Relaxed structures: RuCo2NiSi8

In RuCo2NiSi8, every Co atom was replaced by Pd or Ir. Each began in the structure of RuCo2NiSi8, and the atoms and the lattice relaxed within its symmetry.

RuIr2NiSi8 (Cm), held on the lattice of RuCo2NiSi8, relaxed in PBE (VASP):
{"group": "Cm", "cell": {"a": 12.822, "b": 3.813, "c": 6.714, "beta": 99.17}, "sites": [["Ir", "2a", 0.0034, 0, 0.0088], ["Ir", "2a", 0.2498, 0, 0.7501], ["Ni", "2a", 0.2502, 0.5, 0.2491], ["Ru", "2a", 0.4968, 0, 0.4921], ["Si", "2a", 0.0604, 0, 0.6846], ["Si", "2a", 0.0731, 0.5, 0.1951], ["Si", "2a", 0.1855, 0.5, 0.5488], ["Si", "2a", 0.1929, 0, 0.0746], ["Si", "2a", 0.3088, 0, 0.4259], ["Si", "2a", 0.3131, 0.5, 0.9498], ["Si", "2a", 0.4271, 0.5, 0.3127], ["Si", "2a", 0.4389, 0, 0.8086]]}
